Relaxed structures: CaFeOSe

In CaFeOSe, every Se atom was replaced by S or Te. Each began in the structure of CaFeOSe, and the atoms and the lattice relaxed within its symmetry.

CaFeOSe (P21), spin-polarized, relaxed in r2SCAN:
{"group": "P2_1", "cell": {"a": 3.9, "b": 5.894, "c": 6.831, "beta": 106.55}, "sites": [["Ca", "2a", 0.1683, 0.0017, 0.3364], ["Fe", "2a", 0.4572, 0.8618, 0.9149], ["O", "2a", 0.4247, 0.5472, 0.8504], ["Se", "2a", 0.1532, 0.5049, 0.3067]]}

CaFeOSe (P21), spin-polarized, relaxed in r2SCAN+rVV10:
{"group": "P2_1", "cell": {"a": 3.89, "b": 5.869, "c": 6.775, "beta": 106.66}, "sites": [["Ca", "2a", 0.1701, 0.0033, 0.3401], ["Fe", "2a", 0.459, 0.8591, 0.9182], ["O", "2a", 0.4229, 0.5459, 0.8463], ["Se", "2a", 0.1511, 0.5073, 0.3025]]}

CaFeOS (P21), spin-polarized, relaxed in PBEsol:
{"group": "P2_1", "cell": {"a": 3.737, "b": 5.67, "c": 6.537, "beta": 106.57}, "sites": [["Ca", "2a", 0.1669, 0.9855, 0.3334], ["Fe", "2a", 0.4406, 0.8854, 0.8808], ["O", "2a", 0.4323, 0.5562, 0.8658], ["S", "2a", 0.1597, 0.4886, 0.3201]]}

CaFeOS (P21), spin-polarized, relaxed in r2SCAN+rVV10:
{"group": "P2_1", "cell": {"a": 3.764, "b": 5.705, "c": 6.71, "beta": 106.27}, "sites": [["Ca", "2a", 0.1707, 0.9903, 0.3414], ["Fe", "2a", 0.4469, 0.8798, 0.8936], ["O", "2a", 0.4279, 0.5494, 0.8561], ["S", "2a", 0.1596, 0.4962, 0.3196]]}

CaFeOS (P21), spin-polarized, relaxed in HSE06:
{"group": "P2_1", "cell": {"a": 3.771, "b": 5.766, "c": 6.84, "beta": 106.0}, "sites": [["Ca", "2a", 0.1692, 0.4902, 0.3385], ["Fe", "2a", 0.4464, 0.3809, 0.8926], ["O", "2a", 0.4286, 0.0486, 0.8574], ["S", "2a", 0.1626, 0.996, 0.3253]]}

CaFeOTe (P21/m), spin-polarized, relaxed in PBEsol:
{"group": "P2_1/m", "cell": {"a": 4.018, "b": 6.026, "c": 6.691, "beta": 107.47}, "sites": [["Ca", "2e", 0.1709, 0.75, 0.3418], ["Fe", "2b", 0.5, 0, 0], ["O", "2e", 0.4124, 0.25, 0.8248], ["Te", "2e", 0.1258, 0.25, 0.2509]]}

CaFeOTe (P21/m), spin-polarized, relaxed in r2SCAN+rVV10:
{"group": "P2_1/m", "cell": {"a": 4.061, "b": 6.114, "c": 6.782, "beta": 107.4}, "sites": [["Ca", "2e", 0.1706, 0.75, 0.3413], ["Fe", "2b", 0.5, 0, 0], ["O", "2e", 0.413, 0.25, 0.8259], ["Te", "2e", 0.1298, 0.25, 0.2592]]}

CaFeOTe (P21/m), spin-polarized, relaxed in HSE06:
{"group": "P2_1/m", "cell": {"a": 4.072, "b": 6.181, "c": 6.886, "beta": 107.19}, "sites": [["Ca", "2e", 0.1699, 0.75, 0.3398], ["Fe", "2b", 0.5, 0, 0], ["O", "2e", 0.4134, 0.25, 0.8267], ["Te", "2e", 0.1309, 0.25, 0.2615]]}

CaFeOTe (P21/m), held on the lattice of CaFeOSe, spin-polarized, relaxed in r2SCAN:
{"group": "P2_1/m", "cell": {"a": 3.901, "b": 5.894, "c": 6.83, "beta": 106.57}, "sites": [["Ca", "2e", 0.1771, 0.75, 0.3542], ["Fe", "2b", 0.5, 0, 0], ["O", "2e", 0.4097, 0.25, 0.8195], ["Te", "2e", 0.1276, 0.25, 0.2547]]}

CaFeOTe (P21/m), held on the lattice of CaFeOSe, spin-polarized, relaxed in PBEsol:
{"group": "P2_1/m", "cell": {"a": 3.865, "b": 5.819, "c": 6.674, "beta": 106.78}, "sites": [["Ca", "2e", 0.1785, 0.25, 0.357], ["Fe", "2b", 0.5, 0, 0], ["O", "2e", 0.4083, 0.75, 0.817], ["Te", "2e", 0.1226, 0.75, 0.2449]]}

CaFeOTe (P21/m), held on the lattice of CaFeOSe, spin-polarized, relaxed in r2SCAN+rVV10:
{"group": "P2_1/m", "cell": {"a": 3.89, "b": 5.868, "c": 6.775, "beta": 106.67}, "sites": [["Ca", "2e", 0.1783, 0.75, 0.3565], ["Fe", "2b", 0.5, 0, 0], ["O", "2e", 0.4085, 0.25, 0.8173], ["Te", "2e", 0.1268, 0.25, 0.253]]}

CaFeOTe (P21/m), held on the lattice of CaFeOSe, spin-polarized, relaxed in HSE06:
{"group": "P2_1/m", "cell": {"a": 3.894, "b": 5.94, "c": 6.917, "beta": 106.34}, "sites": [["Ca", "2e", 0.1765, 0.75, 0.3529], ["Fe", "2b", 0.5, 0, 0], ["O", "2e", 0.4099, 0.25, 0.8198], ["Te", "2e", 0.1289, 0.25, 0.2575]]}
